Relaxed structures: Mo4S2Se3Te3

In Mo4S2Se3Te3, a fraction x of the S atoms was replaced by O. Every composition used one cell of 12 atoms with 2 of these sites, and the atoms and the lattice relaxed.

Mo4S2Se3Te3 (Pm), relaxed in rev-vdW-DF2 (VASP):
{"group": "Pm", "cell": {"a": 5.977, "b": 3.333, "c": 13.148, "beta": 92.2}, "sites": [["Mo", "1a", 0.1705, 0, 0.021], ["Mo", "1a", 0.7169, 0, 0.4826], ["Mo", "1b", 0.3293, 0.5, 0.4951], ["Mo", "1b", 0.7829, 0.5, 0.0087], ["S", "1a", 0.0947, 0, 0.4003], ["S", "1a", 0.5613, 0, 0.0997], ["Se", "1a", 0.4562, 0, 0.6297], ["Se", "1b", 0.5907, 0.5, 0.3465], ["Se", "1b", 0.9551, 0.5, 0.5976], ["Te", "1a", 0.8854, 0, 0.8552], ["Te", "1b", 0.0682, 0.5, 0.1755], ["Te", "1b", 0.3887, 0.5, 0.8881]]}
